Crystal record: VSn2Pt2S10 (P-3m1)

This crystal was derived from VSn2Pt2Se10 (P-3m1; itself made from PtSe2 by substitution) by replacing Se by S.

How was it computed?
rev-vdW-DF2: plane-wave DFT (VASP), gave the structure

Computing times, on virtual CPUs of a shared Intel Xeon server
Method | k-points | One run
rev-vdW-DF2 (VASP) | 9×9×1 | not given
r2SCAN+D3(BJ) (VASP) | 9×9×1 | not given
TASK (VASP) | 9×9×1 | not given
PBEsol+DMFT (w2dynamics) | 10×10×1 | 8.5 min on 8 CPUs
One run is the wall time to compute the 15-atom cell from scratch, at fixed geometry with those k-points, plus any analysis of its bands, orbitals and charges, which differs between methods. DMFT's k-points and times are for primitive cells, which can have fewer atoms, and one run covers its bands and all the iterations of its loop.

The formation energy's elemental references include the S8 molecule. The spins were started parallel, and another order may lie lower.

Where are the atoms?
data_VSn2Pt2S10
_symmetry_space_group_name_H-M 'P-3m1'
_symmetry_Int_Tables_number 164
_cell_length_a 3.574
_cell_length_b 3.574
_cell_length_c 27.18
_cell_angle_alpha 90
_cell_angle_beta 90
_cell_angle_gamma 120
loop_
_atom_site_label
_atom_site_fract_x
_atom_site_fract_y
_atom_site_fract_z
V1 0 0 0.5
S1 0.3333 0.6667 0.1347
S2 0.6667 0.3333 0.2373
S3 0.6667 0.3333 0.0444
S4 0.6667 0.3333 0.4524
S5 0.3333 0.6667 0.3494
Sn1 0 0 0.2935
Pt1 0 0 0.0892

V has 6 S at 2.44 Å; Sn has 6 S at 2.56 to 2.57 Å; Pt has 6 S at 2.40 to 2.41 Å.

What does the calculation predict?
Formation energy (eV/atom): rev-vdW-DF2 gives −0.557
Spin moment per atom (μB): rev-vdW-DF2 gives 0.07
Volume per atom (Å³): rev-vdW-DF2 gives 20.05

It has no band gap in rev-vdW-DF2. The hybrid HSE06+D3(BJ) in the program VASP has no result, as it failed a test of convergence. Dynamical mean-field theory (PBEsol+DMFT in w2dynamics; U = 4.9 eV and J = 0.64 eV on V d; a static U of 3 eV on S p) describes the paramagnet at 600 K. Such results depend on U and J, and some true Mott insulators stay metals. The paramagnet is a metal whose quasiparticles are damped, so its mass enhancement is rough. It has a mass enhancement of 2.1 and unscreened d moments of up to 1.3 μB.